Relaxed structures: MgCuO3

Films of MgCuO3 with (0001) faces were cut to different thicknesses. Each has the bulk's composition, and bare surfaces. Indices refer to the conventional cell of the ordered crystal (R-3). The in-plane lattice was held at the bulk's, and all atoms relaxed.

The (0001) surface of MgCuO3 (R-3), 4.6 Å film, spin-polarized, relaxed in r2SCAN:
10
Lattice="4.9844 0 0 -2.4922 4.3167 0 0 0 16.7857" pbc="T T F"
Mg 0 2.878 6.898
O 3.427 0.179 7.318
O 0.934 1.26 7.318
O 3.116 2.878 7.318
Cu 0 0 8.393
Cu 2.492 1.439 8.393
O 1.558 0.179 9.468
O 4.05 1.26 9.468
O 1.869 2.878 9.468
Mg 0 2.878 9.888

The (0001) surface of MgCuO3 (R-3), 4.6 Å film, spin-polarized, relaxed in PBE:
10
Lattice="5.0651 0 0 -2.5325 4.3865 0 0 0 16.7857" pbc="T T F"
Mg 0 2.924 6.908
O 3.481 0.18 7.304
O 0.948 1.282 7.304
O 3.168 2.924 7.304
Cu 0 0 8.393
Cu 2.533 1.462 8.393
O 1.584 0.18 9.481
O 4.117 1.282 9.481
O 1.897 2.924 9.481
Mg 0 2.924 9.878

The (0001) surface of MgCuO3 (R-3), 9.1 Å film, spin-polarized, relaxed in r2SCAN:
20
Lattice="4.9844 0 0 -2.4922 4.3167 0 0 0 21.3396" pbc="T T F"
O 3.459 0.222 7.257
O 0.955 1.21 7.257
O 3.063 2.884 7.257
Mg 0 2.878 7.742
Cu 0 0 8.235
Cu 2.492 1.439 8.392
O -0.717 1.385 9.35
O 1.651 3.003 9.35
O -0.935 4.245 9.35
Mg 0 2.878 10.545
Mg 0 0 10.794
O 0.717 1.493 11.99
O -1.558 2.949 11.99
O 0.841 4.191 11.99
Cu 2.492 1.439 12.948
Cu 0 2.878 13.105
Mg 0 0 13.597
O -0.955 1.668 14.083
O 1.526 2.656 14.083
O -0.571 4.31 14.083

The (0001) surface of MgCuO3 (R-3), 9.1 Å film, spin-polarized, relaxed in PBE:
20
Lattice="5.0651 0 0 -2.5325 4.3865 0 0 0 21.3396" pbc="T T F"
O 3.495 0.231 7.224
O 0.985 1.244 7.224
O 3.118 2.911 7.224
Mg 0 2.924 7.705
Cu 0 0 8.2
Cu 2.533 1.462 8.371
O -0.74 1.41 9.34
O 1.681 3.041 9.34
O -0.941 4.322 9.34
Mg 0 2.924 10.546
Mg 0 0 10.794
O 0.74 1.514 12
O -1.591 2.989 12
O 0.851 4.27 12
Cu 2.533 1.462 12.969
Cu 0 2.924 13.139
Mg 0 0 13.635
O 1.948 0.013 14.115
O 4.08 1.68 14.115
O 1.57 2.693 14.115

The (0001) surface of MgCuO3 (R-3), 13.7 Å film, spin-polarized, relaxed in r2SCAN:
30
Lattice="4.9844 0 0 -2.4922 4.3167 0 0 0 25.8935" pbc="T T F"
O 3.463 0.227 7.265
O 0.958 1.204 7.265
O 3.056 2.885 7.265
Mg 0 2.878 7.664
Cu 0 0 8.259
Cu 2.492 1.439 8.397
O -0.731 1.364 9.343
O 1.677 3.001 9.343
O -0.945 4.268 9.343
Mg 0 2.878 10.463
Mg 0 0 10.983
O 0.842 1.617 11.858
O -1.513 2.779 11.858
O 0.671 4.237 11.858
Cu 2.492 1.439 12.806
Cu 0 2.878 13.087
O 1.821 0.08 14.035
O 4.005 1.537 14.035
O 1.651 2.7 14.035
Mg 0 0 14.91
Mg 2.492 1.439 15.43
O 3.438 0.049 16.55
O 0.816 1.315 16.55
O 3.223 2.953 16.55
Cu 0 2.878 17.497
Cu 0 0 17.634
Mg 2.492 1.439 18.229
O -0.564 1.431 18.629
O 1.535 3.113 18.629
O -0.971 4.089 18.629

The (0001) surface of MgCuO3 (R-3), 13.7 Å film, spin-polarized, relaxed in PBE:
30
Lattice="5.0651 0 0 -2.5325 4.3865 0 0 0 25.8935" pbc="T T F"
O 3.502 0.233 7.208
O 0.983 1.238 7.208
O 3.113 2.916 7.208
Mg 0 2.924 7.602
Cu 0 0 8.207
Cu 2.533 1.462 8.348
O -0.757 1.388 9.306
O 1.709 3.037 9.306
O -0.952 4.348 9.306
Mg 0 2.924 10.44
Mg 0 0 10.991
O 0.851 1.645 11.84
O -1.534 2.827 11.84
O 0.683 4.301 11.84
Cu 2.533 1.462 12.793
Cu 0 2.924 13.101
O 1.85 0.085 14.053
O 4.066 1.559 14.053
O 1.682 2.742 14.053
Mg 0 0 14.902
Mg 2.533 1.462 15.453
O 3.484 0.038 16.588
O 0.823 1.35 16.588
O 3.29 2.998 16.588
Cu 0 2.924 17.545
Cu 0 0 17.687
Mg 2.533 1.462 18.291
O -0.58 1.47 18.686
O 1.549 3.149 18.686
O -0.969 4.154 18.686

The (0001) surface of MgCuO3 (R-3), 18.2 Å film, spin-polarized, relaxed in r2SCAN:
40
Lattice="4.9844 0 0 -2.4922 4.3167 0 0 0 30.4474" pbc="T T F"
O 3.462 0.228 7.296
O 0.958 1.204 7.296
O 3.056 2.885 7.296
Mg 0 2.878 7.706
Cu 0 0 8.288
Cu 2.492 1.439 8.431
O -0.725 1.367 9.375
O 1.671 3.005 9.375
O -0.946 4.261 9.375
Mg 0 2.878 10.502
Mg 0 0 10.988
O 0.859 1.596 11.891
O -1.539 2.775 11.891
O 0.68 4.262 11.891
Cu 2.492 1.439 12.854
Cu 0 2.878 13.12
O 1.852 0.112 14.054
O 3.961 1.548 14.054
O 1.664 2.657 14.054
Mg 0 0 14.834
Mg 2.492 1.439 15.613
O 0.64 1.327 16.394
O -1.664 3.099 16.394
O 1.023 4.208 16.394
Cu 0 2.878 17.327
Cu 0 0 17.594
O -0.68 1.494 18.557
O 1.539 2.981 18.557
O -0.859 4.159 18.557
Mg 2.492 1.439 19.459
Mg 0 2.878 19.945
O 3.217 0.072 21.072
O 0.946 1.494 21.072
O 3.313 2.75 21.072
Cu 0 0 22.016
Cu 2.492 1.439 22.159
Mg 0 2.878 22.742
O 1.534 0.235 23.151
O 4.014 1.211 23.151
O 1.928 2.871 23.151

The (0001) surface of MgCuO3 (R-3), 18.2 Å film, spin-polarized, relaxed in PBE:
40
Lattice="5.0651 0 0 -2.5325 4.3865 0 0 0 30.4474" pbc="T T F"
O 3.501 0.233 7.212
O 0.983 1.238 7.212
O 3.113 2.916 7.212
Mg 0 2.924 7.622
Cu 0 0 8.209
Cu 2.533 1.462 8.353
O -0.753 1.392 9.309
O 1.704 3.038 9.309
O -0.951 4.343 9.309
Mg 0 2.924 10.454
Mg 0 0 10.977
O 0.855 1.632 11.849
O -1.547 2.83 11.849
O 0.692 4.311 11.849
Cu 2.533 1.462 12.813
Cu 0 2.924 13.104
O 1.885 0.105 14.046
O 4.032 1.58 14.046
O 1.681 2.702 14.046
Mg 0 0 14.823
Mg 2.533 1.462 15.625
O 0.648 1.357 16.402
O -1.681 3.147 16.402
O 1.033 4.269 16.402
Cu 0 2.924 17.343
Cu 0 0 17.634
O -0.692 1.537 18.598
O 1.547 3.018 18.598
O -0.855 4.217 18.598
Mg 2.533 1.462 19.471
Mg 0 2.924 19.993
O 3.286 0.07 21.139
O 0.951 1.506 21.139
O 3.361 2.81 21.139
Cu 0 0 22.094
Cu 2.533 1.462 22.239
Mg 0 2.924 22.826
O 1.549 0.224 23.235
O 4.097 1.23 23.235
O 1.952 2.933 23.235
